Crystal record: RbCdCoF6 (Imma)

The starting structure is that of CsMgFeF6 (Imma), with Fe replaced by Co, Cs replaced by Rb, and Mg replaced by Cd.

VASP relaxed the atoms and the lattice in PBE+U, with PBE PAW potentials (F, Co, Rb_sv, Cd), a 520 eV cutoff, Gaussian smearing of 0.05 eV, U = 3.32 eV on Co d and 4×4×4 k-points along the computed cell's own vectors. r2SCAN was run once at that geometry, with no U, from the same starting spins. The spins are collinear and spin–orbit coupling is left out, so no moment has an orbital part. An atom's moment is the part within a sphere round it, so the atoms' moments needn't add up to the cell's. In a test, such moments on V to Ni lay typically 0.2 to 0.4 μB from measured ordered moments. In a test, a search of spin orders like the one below ended with antiparallel spins for three in four known antiferromagnets, and with parallel ones for seven in eight ferromagnets.

Computing times, on virtual CPUs of a shared server
Method | k-points | Work | Runs | Total CPU time
PBE+U (VASP) | 4×4×4 | 1 cell of 18 atoms, relaxed | 16 | 12 h
r2SCAN (VASP) | 4×4×4 | 1 cell of 18 atoms, fixed geometry | 1 | 2.6 h
A total includes any relaxation, mostly from another method's geometry, and further runs for band edges, spin states, other properties or references, whose cells and meshes can differ.

The atoms moved far, or the cell changed much in shape, as it relaxed. So its bonds may not be those of the starting structure. The PBE+U formation energy is against the pure elements, each relaxed by the same method but with no U on Co. It includes the fitted corrections of Wang et al. (2021) that the Materials Project uses: −0.462 eV for each F and −1.638 eV for each Co. In a test on known compounds, such values lay typically 0.05 eV per atom from measured enthalpies, and over 0.18 in one case of ten. It doesn't show whether the crystal is stable against other compounds.

Property | Method and value
Net spin moment of the 18-atom cell | PBE+U gives 0.00 μB, r2SCAN gives 0.00 μB
Formation energy | PBE+U gives −2.529 eV/atom
Volume | PBE+U gives 16.35 Å³ per atom

In PBE+U the state given has antiparallel spins that cancel, and a gap at the computed k-points. Its spins started with sizes of 4 μB on Co. The crystal was first relaxed from a start with parallel spins, and one other pattern of signs was then tried at that geometry. That lay 46 meV per atom of Co below the first state, so it was relaxed in its turn and is the one given. The first had parallel spins, with a net moment of 8.00 μB for this cell. An order that wasn't tried may lie lower. The same was done from low starting moments on Co, which ended 43 meV per atom higher, with no moment on Co. The relaxation kept the symmetry of the atoms and their starting spins. Any distortions of under 0.02 Å were then averaged out.

The crystal is orthorhombic (Imma). Its 18-atom cell in JSON:
{"lattice_angstrom": [[-3.7873, 3.7966, 5.1158], [3.7873, -3.7966, 5.1158], [3.7873, 3.7966, -5.1158]], "species": ["F", "F", "F", "F", "F", "F", "F", "F", "F", "F", "F", "F", "Co", "Co", "Rb", "Rb", "Cd", "Cd"], "fractional": [[0.7152, 0.9652, 0.75], [0.3931, 0.6431, 0.75], [0.8828, 0.69, 0.8325], [0.3574, 0.0503, 0.6675], [0.8828, 0.0503, 0.1929], [0.3574, 0.69, 0.3071], [0.2848, 0.0348, 0.25], [0.6069, 0.3569, 0.25], [0.1172, 0.31, 0.1675], [0.6426, 0.9497, 0.3325], [0.1172, 0.9497, 0.8071], [0.6426, 0.31, 0.6929], [0.5, 0.0, 0.5], [0.0, 0.0, 0.0], [0.8994, 0.6494, 0.25], [0.1006, 0.3506, 0.75], [0.5, 0.0, 0.0], [0.5, 0.5, 0.5]]}

Spin moments in μB, in the same order of atoms:
PBE+U: 0.00 0.00 −0.12 0.12 −0.12 0.12 0.00 0.00 −0.12 0.12 −0.12 0.12 3.24 −3.24 0.00 0.00 0.00 0.00
r2SCAN: 0.00 0.00 −0.13 0.13 −0.13 0.13 0.00 0.00 −0.13 0.13 −0.13 0.13 3.20 −3.20 0.00 0.00 0.00 0.00